Relaxed structures from a DFT study of interstitial Si in HfO2 (Pca21)

They can include metastable forms and reference structures, such as a clean host or a free molecule. Learned potentials proposed many of the starting structures, and made any amorphous part.

A periodic cell (Hf32O64Si, charge +3, atomic moments summing to 0.7 μB), relaxed in r2SCAN:
97
Lattice="10.4923 0 0 5.2462 -10.0601 0 5.2462 0 -10.1175" pbc="T T T"
Hf 10.709 -8.881 -10.068
Si 13.873 -8.714 -9.973
Hf 13.461 -1.242 -10.039
Hf 16.591 -8.824 -9.937
O 14.999 -9.831 -9.096
O 12.627 -9.647 -9.144
O 14.476 -4.921 -8.851
O 15.106 -0.182 -8.918
O 17.749 -9.987 -8.777
O 11.857 -5.169 -8.829
O 17.156 -5.187 -8.845
O 9.277 -4.771 -8.829
O 13.881 -7.479 -8.699
O 6.031 -2.775 -8.464
O 8.633 -7.235 -8.442
O 11.227 -2.739 -8.368
O 8.546 -2.112 -8.322
O 11.202 -7.821 -8.25
O 16.601 -7.77 -8.17
O 13.874 -2.291 -8.25
Hf 10.262 -6.186 -7.578
Hf 15.518 -6.186 -7.554
Hf 7.675 -3.852 -7.584
Hf 10.286 -1.164 -7.557
Hf 12.877 -3.866 -7.518
Hf 5.075 -1.384 -7.373
Hf 18.318 -8.652 -7.247
Hf 12.901 -8.513 -7.202
O 14.239 -9.915 -6.388
O 6.404 -0.094 -6.412
O 9.01 -10.007 -6.283
O 6.397 -5.242 -6.308
O 11.575 -5.185 -6.285
O 8.988 -4.869 -6.289
O 14.339 -4.785 -6.301
O 11.616 -0.128 -6.343
O 9.495 -7.403 -5.967
O 14.776 -7.39 -6.013
O 6.974 -2.783 -5.907
O 9.684 -2.213 -5.854
O 12.308 -2.867 -5.775
O 6.991 -7.843 -5.578
O 4.438 -2.228 -5.613
O 12.157 -7.855 -5.468
Hf 15.777 -8.928 -5.069
Hf 13.207 -6.159 -5.086
Hf 7.96 -1.194 -5.112
Hf 10.525 -8.967 -5.004
Hf 7.986 -6.164 -4.973
Hf 5.362 -3.908 -4.989
Hf 10.554 -3.854 -5.015
Hf 13.182 -1.246 -4.998
O 14.423 -9.91 -3.831
O 11.809 -5.285 -3.775
O 6.606 -5.206 -3.761
O 9.243 -4.904 -3.762
O 14.443 -4.865 -3.796
O 6.554 -0.268 -3.837
O 11.772 -0.234 -3.828
O 9.162 -9.909 -3.739
O 8.543 -2.231 -3.364
O 8.56 -7.251 -3.257
O 13.837 -7.248 -3.339
O 11.167 -2.866 -3.277
O 11.103 -8.009 -3.172
O 5.877 -7.923 -3.208
O 5.915 -2.87 -3.184
O 3.266 -2.179 -3.174
Hf 7.591 -8.942 -2.659
Hf 12.935 -8.929 -2.615
Hf 12.881 -3.901 -2.564
Hf 10.328 -6.299 -2.521
Hf 5.017 -6.23 -2.513
Hf 7.684 -3.829 -2.503
Hf 5.051 -1.181 -2.493
Hf 10.262 -1.181 -2.533
O 14.302 -9.874 -1.253
O 6.44 -5.205 -1.252
O 9.083 -4.96 -1.268
O 3.832 -4.805 -1.278
O 1.119 -0.211 -1.265
O 8.833 -9.852 -1.204
O 11.66 -5.282 -1.248
O 6.492 -0.217 -1.23
O 12.582 -7.739 -0.907
O 12.356 -2.956 -0.772
O 9.756 -2.301 -0.839
O 7.327 -7.876 -0.736
O 4.643 -7.156 -0.697
O 7.194 -2.883 -0.684
O 4.496 -2.149 -0.723
O 9.806 -7.586 -0.619
Hf 13.352 -6.105 -0.006
Hf 7.926 -6.008 0.001
Hf 10.65 -3.921 -0.016
Hf 5.415 -3.8 -0.008
Hf 2.734 -1.368 -0.014

A periodic cell (Hf32O64Si, charge +2), relaxed in r2SCAN:
97
Lattice="10.4923 0 0 5.2462 -10.0601 0 5.2462 0 -10.1175" pbc="T T T"
Hf 10.658 -8.895 -10.105
Hf 13.242 -6.266 -10.051
Hf 10.643 -3.84 -10.107
Hf 13.282 -1.205 -10.088
Hf 8.056 -1.129 -10.104
Hf 15.955 -3.794 -10.02
Hf 18.636 -6.174 -9.947
O 14.538 -9.855 -8.861
O 19.761 -9.876 -8.859
O 14.547 -4.857 -8.918
O 6.656 -0.182 -8.864
O 11.9 -0.196 -8.866
O 11.914 -5.219 -8.823
O 17.198 -5.198 -8.764
O 9.327 -4.857 -8.811
O 11.213 -7.891 -8.304
O 16.478 -7.876 -8.346
O 13.822 -7.201 -8.253
O 5.98 -2.841 -8.281
O 11.212 -2.848 -8.315
O 8.592 -2.168 -8.31
O 13.841 -2.193 -8.319
O 8.606 -7.217 -8.228
Hf 12.942 -8.902 -7.571
Hf 18.177 -8.918 -7.591
Hf 15.585 -6.207 -7.623
Hf 12.935 -3.846 -7.593
Hf 5.07 -1.159 -7.581
Hf 10.334 -1.176 -7.599
Hf 10.359 -6.234 -7.516
Hf 7.731 -3.83 -7.536
O 14.344 -4.83 -6.367
O 6.472 -0.206 -6.353
O 9.081 -9.88 -6.35
O 14.34 -9.89 -6.335
O 6.438 -5.235 -6.316
O 11.725 -5.242 -6.282
O 9.089 -4.865 -6.323
O 11.709 -0.207 -6.34
O 7.133 -7.922 -5.779
O 12.383 -7.898 -5.765
O 15.033 -7.208 -5.779
O 12.388 -2.876 -5.781
O 4.521 -2.168 -5.788
O 9.787 -2.226 -5.788
O 9.754 -7.21 -5.71
O 7.147 -2.906 -5.744
Hf 10.636 -8.924 -5.09
Hf 15.894 -8.908 -5.071
Hf 7.929 -6.184 -5.147
Hf 13.327 -6.198 -5.139
Hf 5.359 -3.879 -5.061
Hf 8.05 -1.228 -5.112
Hf 13.266 -1.167 -5.091
Hf 10.682 -3.874 -5.026
O 6.624 -0.381 -3.86
O 14.508 -9.927 -3.825
O 9.187 -9.844 -3.832
O 6.577 -5.227 -3.799
O 12.055 -5.174 -3.779
O 14.534 -4.9 -3.797
O 9.067 -4.759 -3.839
O 11.852 -0.225 -3.808
O 3.305 -2.128 -3.283
O 11.154 -8.273 -3.213
O 5.841 -7.935 -3.236
O 13.617 -7.252 -3.209
O 8.346 -7.098 -3.2
O 5.831 -2.867 -3.238
O 11.179 -2.912 -3.231
O 8.541 -2.144 -3.221
Hf 13.002 -9.199 -2.604
Si 9.384 -5.932 -2.646
Hf 5.029 -1.119 -2.552
Hf 7.624 -8.934 -2.532
Hf 5.059 -6.209 -2.496
Hf 7.516 -3.749 -2.55
Hf 13.002 -3.738 -2.47
Hf 10.332 -1.232 -2.517
Hf 11.708 -6.621 -2.328
O 8.839 -4.969 -1.386
O 9.071 -9.857 -1.288
O 14.343 -9.933 -1.255
O 1.202 -0.183 -1.283
O 6.48 -0.214 -1.285
O 6.346 -5.21 -1.249
O 3.804 -4.85 -1.24
O 11.788 -5.094 -1.088
O 12.422 -7.835 -0.783
O 4.512 -2.175 -0.761
O 7.142 -7.903 -0.726
O 4.527 -7.216 -0.675
O 9.794 -7.203 -0.673
O 7.128 -2.86 -0.708
O 1.906 -2.76 -0.726
O 9.761 -2.234 -0.729
Hf 10.645 -8.874 -0.011

A periodic cell (Hf32O64Si, charge +1, atomic moments summing to 0.7 μB), relaxed in r2SCAN:
97
Lattice="10.4923 0 0 5.2462 -10.0601 0 5.2462 0 -10.1175" pbc="T T T"
Hf 15.828 -8.889 -10.061
Hf 13.291 -6.194 -10.101
Hf 18.528 -6.201 -10.088
Hf 15.918 -3.869 -10.113
Hf 10.657 -3.846 -10.074
Hf 8.031 -1.221 -10.084
Hf 13.277 -1.182 -10.108
O 19.784 -9.868 -8.908
O 14.513 -4.842 -8.856
O 11.884 -0.206 -8.902
O 14.498 -9.907 -8.836
O 11.893 -5.218 -8.836
O 17.119 -5.243 -8.836
O 9.239 -4.801 -8.828
O 6.654 -0.174 -8.84
O 11.208 -7.896 -8.268
O 8.527 -7.178 -8.268
O 13.814 -7.218 -8.332
O 5.955 -2.865 -8.316
O 11.201 -2.876 -8.297
O 8.559 -2.198 -8.257
O 13.816 -2.167 -8.316
O 16.395 -7.954 -8.243
Hf 18.233 -8.923 -7.672
Hf 12.924 -8.89 -7.574
Hf 10.289 -6.221 -7.61
Hf 15.556 -6.209 -7.601
Hf 7.683 -3.894 -7.57
Hf 12.949 -3.858 -7.592
Hf 5.089 -1.17 -7.617
Hf 10.301 -1.22 -7.603
O 9.098 -9.883 -6.358
O 11.768 -0.272 -6.422
O 14.337 -9.914 -6.327
O 11.713 -5.262 -6.326
O 6.426 -5.236 -6.293
O 9.064 -4.863 -6.301
O 14.314 -4.855 -6.337
O 6.459 -0.21 -6.327
O 7.201 -7.908 -5.901
O 14.957 -7.239 -5.862
O 9.78 -7.208 -5.77
O 7.155 -2.87 -5.756
O 12.412 -2.902 -5.771
O 4.549 -2.199 -5.799
O 9.792 -2.187 -5.759
O 12.407 -7.926 -5.721
Hf 15.987 -8.905 -5.352
Hf 10.623 -8.913 -5.092
Hf 13.258 -6.187 -5.126
Hf 10.662 -3.887 -5.066
Hf 8.023 -1.217 -5.077
Hf 13.302 -1.202 -5.093
Hf 8.015 -6.239 -5.034
Hf 5.404 -3.877 -5.031
O 11.908 -0.187 -3.876
O 9.267 -9.908 -3.808
O 14.626 -9.678 -3.778
O 11.911 -5.288 -3.792
O 6.697 -5.161 -3.759
O 14.498 -4.959 -3.811
O 9.283 -4.838 -3.786
O 6.621 -0.235 -3.805
O 5.952 -7.72 -3.666
O 11.137 -7.878 -3.261
O 11.204 -2.896 -3.251
O 3.319 -2.225 -3.273
O 8.593 -2.09 -3.255
O 8.533 -7.234 -3.236
O 5.935 -2.875 -3.23
O 13.963 -7.426 -2.956
Si 15.335 -8.53 -2.651
Hf 7.665 -8.955 -2.502
Hf 10.271 -6.187 -2.513
Hf 12.926 -3.898 -2.527
Hf 7.731 -3.8 -2.523
Hf 5.014 -1.218 -2.528
Hf 10.405 -1.203 -2.492
Hf 12.627 -8.94 -2.446
Hf 5.156 -6.038 -2.397
O 9.054 -9.881 -1.266
O 14.227 -9.847 -1.32
O 11.701 -5.249 -1.274
O 3.861 -4.798 -1.265
O 9.09 -4.824 -1.264
O 6.353 -0.199 -1.251
O 6.529 -5.159 -1.211
O 1.323 -0.39 -1.189
O 7.189 -7.887 -0.744
O 9.774 -7.189 -0.706
O 1.929 -2.937 -0.703
O 7.149 -2.824 -0.725
O 4.526 -2.178 -0.697
O 9.787 -2.171 -0.727
O 12.346 -7.905 -0.649
O 4.597 -7.014 -0.406
Hf 5.46 -8.858 -0.05

A periodic cell (Hf32O64Si, charge +1, atomic moments summing to 0.8 μB), relaxed in r2SCAN:
97
Lattice="10.4923 0 0 5.2462 -10.0601 0 5.2462 0 -10.1175" pbc="T T T"
Hf 10.704 -8.918 -10.075
Hf 15.942 -8.843 -10.055
Hf 13.319 -6.233 -10.062
Hf 13.303 -1.162 -10.092
Hf 8.094 -1.142 -10.106
Hf 18.501 -6.253 -10.01
Hf 15.86 -3.832 -10.028
O 19.788 -9.866 -8.832
O 14.547 -9.847 -8.838
O 11.923 -5.201 -8.81
O 17.157 -5.197 -8.832
O 14.527 -4.853 -8.804
O 9.31 -4.828 -8.847
O 6.682 -0.209 -8.825
O 11.931 -0.164 -8.831
O 11.225 -7.889 -8.264
O 16.497 -7.859 -8.289
O 11.235 -2.826 -8.313
O 13.857 -2.173 -8.323
O 8.611 -2.148 -8.315
O 8.616 -7.194 -8.235
O 13.858 -7.214 -8.246
O 5.95 -2.883 -8.207
Hf 12.968 -8.898 -7.57
Hf 10.364 -6.173 -7.571
Hf 15.582 -6.212 -7.563
Hf 7.773 -3.846 -7.622
Hf 12.943 -3.826 -7.569
Hf 5.094 -1.154 -7.567
Hf 10.352 -1.169 -7.577
Hf 18.225 -8.883 -7.543
O 6.533 -5.243 -6.355
O 9.109 -9.855 -6.305
O 14.352 -9.846 -6.302
O 11.739 -5.194 -6.295
O 9.118 -4.804 -6.309
O 14.373 -4.816 -6.288
O 6.48 -0.162 -6.295
O 11.73 -0.169 -6.309
O 12.443 -7.842 -5.759
O 7.206 -2.827 -5.817
O 12.423 -2.825 -5.762
O 4.526 -2.153 -5.804
O 9.803 -2.144 -5.762
O 7.197 -7.875 -5.732
O 15.067 -7.165 -5.74
O 9.816 -7.147 -5.739
Hf 5.508 -3.835 -5.268
Hf 10.699 -8.818 -5.073
Hf 15.938 -8.868 -5.045
Hf 8.067 -6.167 -5.029
Hf 13.3 -6.188 -5.04
Hf 10.678 -3.837 -5.041
Hf 8.068 -1.151 -5.034
Hf 13.298 -1.153 -5.042
O 14.545 -9.837 -3.777
O 9.268 -9.741 -3.811
O 11.922 -5.211 -3.767
O 6.68 -5.092 -3.808
O 9.315 -4.817 -3.768
O 11.922 -0.161 -3.782
O 6.693 -0.088 -3.779
O 14.641 -4.631 -3.733
O 5.866 -2.615 -3.43
O 13.864 -7.121 -3.252
O 11.187 -2.782 -3.263
O 5.965 -7.859 -3.224
O 11.213 -7.862 -3.217
O 8.556 -7.14 -3.195
O 8.538 -2.164 -3.228
O 3.406 -2.094 -3.164
Si 4.73 -3.492 -2.561
Hf 7.674 -8.832 -2.51
Hf 13.008 -8.807 -2.506
Hf 10.317 -6.187 -2.497
Hf 7.726 -3.874 -2.45
Hf 10.309 -1.131 -2.504
Hf 5.115 -0.806 -2.52
Hf 5.121 -6.231 -2.388
Hf 12.724 -3.845 -2.371
O 9.125 -9.77 -1.266
O 1.244 -0.204 -1.26
O 14.34 -9.862 -1.248
O 6.588 -5.416 -1.154
O 11.603 -5.188 -1.196
O 3.687 -5.05 -1.218
O 9.076 -4.816 -1.226
O 6.508 -0.11 -1.235
O 7.207 -7.95 -0.651
O 12.42 -7.863 -0.716
O 4.563 -7.27 -0.676
O 9.813 -7.178 -0.671
O 7.186 -2.859 -0.712
O 9.797 -2.153 -0.707
O 4.617 -2.042 -0.695
O 1.902 -2.84 -0.607
Hf 5.463 -3.889 -0.042

A periodic cell (Hf32O64Si, charge -1, atomic moments summing to 0.8 μB), relaxed in r2SCAN:
97
Lattice="10.4923 0 0 5.2462 -10.0601 0 5.2462 0 -10.1175" pbc="T T T"
Hf 8.105 -1.254 -10.082
Hf 10.613 -8.95 -10.031
Hf 13.342 -1.107 -10.02
Si 16.084 -1.612 -9.882
O 11.919 -5.222 -8.884
O 17.138 -5.137 -8.89
O 9.307 -4.825 -8.905
O 14.532 -4.822 -8.916
O 14.556 -9.884 -8.844
O 19.59 -9.589 -8.763
O 11.873 -0.188 -8.849
O 6.729 -0.07 -8.79
O 16.43 -7.851 -8.311
O 11.188 -7.847 -8.275
O 13.83 -7.176 -8.331
O 11.17 -2.872 -8.3
O 8.516 -7.075 -8.236
O 8.52 -2.178 -8.243
O 13.745 -2.108 -8.197
Hf 12.973 -8.834 -7.56
Hf 18.148 -8.829 -7.563
Hf 10.316 -6.177 -7.6
Hf 15.571 -6.153 -7.601
Hf 12.937 -3.861 -7.612
Hf 10.338 -1.16 -7.576
Hf 7.683 -3.866 -7.507
Hf 5.009 -1.213 -7.43
O 5.809 -3.089 -7.308
O 11.724 -5.211 -6.362
O 14.33 -4.842 -6.373
O 9.064 -9.868 -6.284
O 14.332 -9.856 -6.338
O 6.536 -5.35 -6.32
O 9.116 -4.823 -6.345
O 6.471 -0.213 -6.283
O 11.69 -0.158 -6.329
O 12.408 -7.888 -5.753
O 15.024 -7.195 -5.822
O 12.435 -2.862 -5.797
O 9.84 -2.117 -5.751
O 7.179 -7.903 -5.708
O 9.802 -7.186 -5.749
O 7.381 -2.986 -5.489
O 4.52 -2.057 -5.508
Hf 5.491 -3.804 -5.171
Hf 15.909 -8.844 -5.072
Hf 8.049 -6.189 -5.059
Hf 13.301 -6.186 -5.075
Hf 10.679 -3.85 -5.092
Hf 10.655 -8.897 -5.045
Hf 8.047 -1.152 -5.05
Hf 13.255 -1.166 -5.012
O 11.889 -5.233 -3.853
O 14.558 -4.831 -3.873
O 9.265 -9.835 -3.764
O 14.507 -9.826 -3.836
O 6.66 -5.216 -3.803
O 9.289 -4.831 -3.826
O 6.66 -0.19 -3.777
O 11.882 -0.158 -3.803
O 13.82 -7.187 -3.259
O 11.241 -2.843 -3.34
O 5.941 -7.891 -3.245
O 11.198 -7.917 -3.24
O 8.559 -7.204 -3.234
O 5.947 -2.869 -3.199
O 3.297 -2.121 -3.178
O 8.591 -2.123 -3.242
Hf 10.325 -1.146 -2.692
Hf 5.093 -6.179 -2.561
Hf 10.31 -6.238 -2.601
Hf 13.004 -3.878 -2.599
Hf 7.697 -3.818 -2.563
Hf 7.695 -8.889 -2.503
Hf 12.948 -8.884 -2.506
Hf 5.079 -1.168 -2.53
O 11.785 -5.383 -1.361
O 9.078 -9.873 -1.25
O 14.33 -9.921 -1.305
O 6.497 -5.224 -1.289
O 3.903 -4.875 -1.325
O 9.094 -4.906 -1.338
O 1.188 -0.256 -1.301
O 6.452 -0.177 -1.264
O 9.872 -2.358 -0.983
O 2.044 -3.063 -0.828
O 7.149 -7.924 -0.711
O 12.44 -7.923 -0.678
O 4.538 -7.23 -0.721
O 9.797 -7.203 -0.73
O 7.253 -2.847 -0.676
O 4.589 -2.192 -0.717
Hf 10.697 -4.133 -0.153
Hf 10.659 -8.903 -0.004
Hf 8.021 -6.237 -0.037
Hf 13.355 -6.215 -0.016
Hf 5.465 -3.864 -0.024

A periodic cell (Hf32O64Si, charge -1, atomic moments summing to 0.7 μB), relaxed in r2SCAN:
97
Lattice="10.4923 0 0 5.2462 -10.0601 0 5.2462 0 -10.1175" pbc="T T T"
Hf 15.916 -8.844 -10.111
Hf 15.906 -3.851 -10.107
Hf 10.67 -3.816 -10.097
Hf 8.05 -1.158 -10.099
Hf 13.309 -1.126 -10.112
O 19.818 -9.88 -8.863
O 11.948 -5.2 -8.858
O 9.278 -4.829 -8.876
O 11.929 -0.183 -8.869
O 14.545 -9.882 -8.844
O 17.159 -5.23 -8.83
O 14.539 -4.834 -8.825
O 6.672 -0.204 -8.848
O 11.284 -7.888 -8.377
O 8.614 -7.216 -8.39
O 16.488 -7.88 -8.32
O 13.857 -7.212 -8.297
O 5.969 -2.89 -8.266
O 11.211 -2.897 -8.262
O 8.572 -2.209 -8.294
O 13.842 -2.174 -8.308
Hf 10.428 -6.177 -7.753
Hf 12.971 -8.893 -7.593
Hf 18.255 -8.896 -7.634
Hf 15.571 -6.202 -7.631
Hf 12.986 -3.875 -7.551
Hf 5.088 -1.188 -7.589
Hf 10.315 -1.237 -7.592
Hf 7.703 -3.884 -7.539
O 9.112 -9.927 -6.356
O 9.308 -4.806 -6.383
O 11.719 -0.375 -6.362
O 14.333 -9.923 -6.344
O 11.808 -5.292 -6.35
O 6.403 -5.206 -6.302
O 14.367 -4.877 -6.296
O 6.487 -0.202 -6.33
O 9.917 -7.356 -6.109
O 17.68 -8.211 -5.826
O 12.531 -7.916 -5.752
O 15.217 -7.258 -5.781
O 7.183 -2.883 -5.762
O 4.546 -2.16 -5.773
O 12.474 -2.901 -5.744
O 9.783 -2.163 -5.719
Si 9.241 -6.097 -5.157
Hf 15.865 -9.114 -5.142
Hf 10.735 -8.919 -5.062
Hf 13.29 -1.167 -5.062
Hf 13.338 -6.178 -5.011
Hf 10.74 -3.888 -4.996
Hf 5.387 -3.802 -4.989
Hf 8.036 -1.213 -5.021
Hf 6.812 -6.586 -4.767
O 9.279 -9.788 -3.814
O 14.509 -9.809 -3.794
O 11.975 -5.128 -3.759
O 11.883 -0.154 -3.816
O 6.654 -0.125 -3.81
O 14.442 -4.651 -3.735
O 6.579 -4.973 -3.591
O 9.298 -4.361 -3.551
O 5.956 -7.827 -3.305
O 11.194 -7.837 -3.292
O 5.97 -2.69 -3.266
O 13.81 -7.128 -3.204
O 11.269 -2.73 -3.229
O 3.331 -2.059 -3.211
O 8.432 -7.122 -3.071
O 8.509 -1.973 -3.142
Hf 10.248 -6.078 -2.652
Hf 7.711 -8.879 -2.503
Hf 12.925 -8.829 -2.533
Hf 5 -6.072 -2.477
Hf 12.937 -3.763 -2.496
Hf 5.071 -1.09 -2.523
Hf 10.313 -1.129 -2.514
Hf 7.731 -3.73 -2.439
O 14.334 -9.809 -1.26
O 11.68 -5.166 -1.273
O 1.215 -0.17 -1.266
O 6.462 -0.137 -1.275
O 9.076 -9.836 -1.248
O 6.452 -5.181 -1.188
O 3.816 -4.784 -1.238
O 9.06 -4.815 -1.182
O 7.153 -7.892 -0.715
O 12.406 -7.863 -0.731
O 4.542 -7.167 -0.7
O 9.793 -7.187 -0.698
O 1.912 -2.826 -0.656
O 9.791 -2.157 -0.72
O 4.548 -2.135 -0.705
O 7.149 -2.792 -0.64
Hf 5.425 -8.861 -0.016
Hf 8.06 -6.211 -0.028
Hf 13.27 -6.186 -0.017

A periodic cell (Hf32O64Si, charge -2), relaxed in r2SCAN:
97
Lattice="10.4923 0 0 5.2462 -10.0601 0 5.2462 0 -10.1175" pbc="T T T"
Hf 10.622 -8.944 -10.102
Hf 8.098 -1.258 -10.107
Hf 15.91 -3.999 -9.995
O 14.177 -2.679 -9.311
O 14.594 -9.922 -8.908
O 11.962 -5.17 -8.927
O 17.205 -5.238 -8.858
O 9.337 -4.809 -8.903
O 11.901 -0.184 -8.927
O 6.782 -0.052 -8.912
O 19.632 -9.703 -8.815
O 14.577 -5.054 -8.833
O 13.845 -7.274 -8.362
O 11.285 -2.829 -8.351
O 16.453 -7.899 -8.349
O 11.19 -7.85 -8.342
O 8.563 -7.123 -8.279
O 8.579 -2.169 -8.264
O 5.899 -3.033 -7.93
Hf 5.003 -1.202 -7.657
Hf 12.965 -8.877 -7.607
Hf 18.199 -8.87 -7.607
Hf 10.366 -6.164 -7.631
Hf 15.623 -6.244 -7.574
Hf 7.737 -3.885 -7.571
Hf 13.083 -3.697 -7.641
Hf 10.376 -1.154 -7.625
O 13.587 -1.751 -7.25
O 14.345 -9.874 -6.416
O 11.781 -5.213 -6.405
O 9.153 -4.815 -6.351
O 14.398 -4.774 -6.358
O 6.468 -0.224 -6.418
O 11.697 -0.125 -6.381
O 9.171 -9.703 -6.31
O 6.541 -5.282 -6.335
O 7.17 -7.859 -5.777
O 12.426 -7.891 -5.783
O 15.02 -7.186 -5.806
O 9.839 -7.133 -5.775
O 9.866 -2.124 -5.764
O 7.297 -2.949 -5.695
O 12.45 -2.996 -5.586
O 4.753 -2.045 -5.502
Hf 8.014 -1.153 -5.165
Hf 13.377 -1.217 -5.19
Hf 10.662 -8.89 -5.113
Hf 15.927 -8.861 -5.112
Hf 8.083 -6.192 -5.09
Hf 13.29 -6.143 -5.113
Hf 5.474 -3.854 -5.091
Hf 10.701 -3.877 -5.086
O 14.458 -9.805 -3.956
O 6.648 -0.197 -3.876
O 11.919 -0.183 -3.884
O 9.283 -9.863 -3.813
O 6.664 -5.251 -3.82
O 11.89 -5.253 -3.831
O 9.283 -4.843 -3.804
O 14.539 -4.845 -3.847
O 5.929 -7.931 -3.269
O 11.156 -7.871 -3.28
O 8.558 -7.215 -3.274
O 13.814 -7.162 -3.287
O 5.943 -2.921 -3.251
O 8.559 -2.148 -3.316
O 11.183 -2.902 -3.245
O 3.306 -2.166 -3.204
Hf 10.285 -1.162 -2.856
Hf 7.717 -8.893 -2.591
Hf 12.9 -8.839 -2.628
Hf 5.084 -6.212 -2.562
Hf 7.7 -3.852 -2.567
Hf 5.06 -1.21 -2.596
Hf 10.328 -6.186 -2.545
Hf 12.957 -3.866 -2.535
O 14.281 -9.734 -1.433
O 6.397 -0.118 -1.372
O 9.021 -9.907 -1.298
O 11.729 -5.288 -1.295
O 6.505 -5.238 -1.31
O 3.91 -4.873 -1.33
O 1.14 -0.454 -1.288
O 9.091 -4.82 -1.248
O 7.112 -2.753 -0.924
O 7.136 -7.963 -0.785
O 9.761 -7.228 -0.783
O 12.408 -7.878 -0.737
O 4.556 -7.207 -0.727
O 2.146 -3.067 -0.655
O 4.598 -2.152 -0.71
Si 10.482 -1.597 -0.332
Hf 10.647 -8.893 -0.053
Hf 5.493 -3.861 -0.055
Hf 8.001 -1.046 -0.135
Hf 8.034 -6.254 -0.018
Hf 13.329 -6.208 -0.036

A periodic cell (Hf32O64Si, charge -2), relaxed in r2SCAN:
97
Lattice="10.4923 0 0 5.2462 -10.0601 0 5.2462 0 -10.1175" pbc="T T T"
Hf 18.475 -6.197 -10.078
Hf 15.838 -3.872 -10.091
Hf 13.155 -6.372 -9.984
O 12.177 -8.093 -9.216
O 19.578 -9.919 -8.987
O 14.484 -9.884 -8.881
O 9.148 -4.687 -8.865
O 6.542 -0.438 -8.915
O 11.806 -0.23 -8.9
O 11.848 -5.188 -8.809
O 17.068 -5.201 -8.84
O 14.466 -4.84 -8.83
O 16.382 -7.926 -8.31
O 11.174 -2.899 -8.251
O 13.795 -2.16 -8.301
O 8.552 -2.136 -8.253
O 8.39 -7.049 -8.21
O 5.87 -2.898 -8.236
Si 10.841 -8.044 -7.977
O 13.86 -7.095 -8.025
Hf 18.154 -8.864 -7.655
Hf 7.596 -3.793 -7.567
Hf 12.99 -3.839 -7.558
Hf 10.328 -1.194 -7.6
Hf 5.079 -1.071 -7.625
Hf 13.072 -8.941 -7.49
Hf 15.586 -6.177 -7.549
Hf 10.253 -5.738 -7.482
O 9.116 -9.838 -6.389
O 11.778 -0.214 -6.399
O 14.445 -9.924 -6.318
O 6.457 -5.208 -6.273
O 14.357 -4.803 -6.271
O 6.599 -0.332 -6.286
O 11.74 -5.149 -6.235
O 9.011 -4.714 -6.217
O 7.202 -7.914 -5.82
O 4.57 -2.153 -5.765
O 15.104 -7.179 -5.727
O 9.822 -7.092 -5.71
O 7.173 -2.884 -5.708
O 12.44 -2.84 -5.743
O 9.837 -2.163 -5.729
O 12.6 -7.998 -5.518
Hf 10.744 -8.837 -5.152
Hf 15.938 -8.924 -5.136
Hf 8.05 -6.219 -5.052
Hf 13.34 -1.159 -5.105
Hf 13.381 -6.206 -4.971
Hf 5.423 -3.843 -5.003
Hf 10.703 -3.811 -4.951
Hf 8.061 -1.195 -5.036
O 9.313 -9.87 -3.875
O 11.903 -0.231 -3.868
O 14.534 -9.884 -3.83
O 6.656 -0.197 -3.793
O 6.723 -5.236 -3.729
O 11.966 -5.215 -3.734
O 14.607 -4.879 -3.732
O 9.329 -4.846 -3.738
O 5.93 -7.931 -3.446
O 8.629 -7.231 -3.329
O 3.335 -2.183 -3.253
O 11.185 -7.882 -3.215
O 13.871 -7.194 -3.154
O 11.22 -2.865 -3.184
O 5.958 -2.842 -3.215
O 8.587 -2.204 -3.227
Hf 7.678 -8.877 -2.65
Hf 12.914 -8.866 -2.576
Hf 10.308 -1.174 -2.555
Hf 5.064 -1.145 -2.575
Hf 10.28 -6.215 -2.483
Hf 7.7 -3.885 -2.468
Hf 12.987 -3.874 -2.474
Hf 5.216 -6.338 -2.415
O 14.27 -9.923 -1.365
O 9.044 -9.827 -1.31
O 6.94 -7.528 -1.327
O 1.255 -0.192 -1.342
O 6.426 -0.189 -1.292
O 11.656 -5.229 -1.227
O 6.379 -5.107 -1.21
O 3.809 -4.865 -1.221
O 9.033 -4.88 -1.228
O 12.354 -7.892 -0.703
O 4.45 -7.231 -0.666
O 1.902 -2.883 -0.669
O 7.13 -2.856 -0.688
O 9.771 -2.168 -0.725
O 4.516 -2.14 -0.735
O 9.662 -7.242 -0.643
Hf 5.321 -8.963 -0.125
Hf 10.627 -8.919 -0.02
Hf 5.367 -3.807 -0.004
Hf 2.75 -1.156 -0.021
Hf 7.987 -1.169 -0.039
